Relaxed structures: SnZnO2

In SnZnO2, every Zn atom was replaced by Mg, Cu or Cd. Each began in the structure of SnZnO2, and the atoms and the lattice relaxed within its symmetry.

SnCuO2 (P4/nmm), relaxed in rev-vdW-DF2 (VASP):
{"group": "P4/nmm", "origin": 2, "cell": {"a": 3.832, "c": 8.892}, "sites": [["Cu", "2c", 0.25, 0.25, 0.4514], ["O", "2a", 0.25, 0.75, 0], ["O", "2b", 0.25, 0.75, 0.5], ["Sn", "2c", 0.25, 0.25, 0.1315]]}

SnCdO2 (P4/nmm), held on the lattice of SnZnO2, relaxed in rev-vdW-DF2 (VASP):
{"group": "P4/nmm", "origin": 2, "cell": {"a": 3.942, "c": 8.8}, "sites": [["Cd", "2c", 0.25, 0.25, 0.4078], ["O", "2a", 0.25, 0.75, 0], ["O", "2b", 0.25, 0.75, 0.5], ["Sn", "2c", 0.25, 0.25, 0.1147]]}
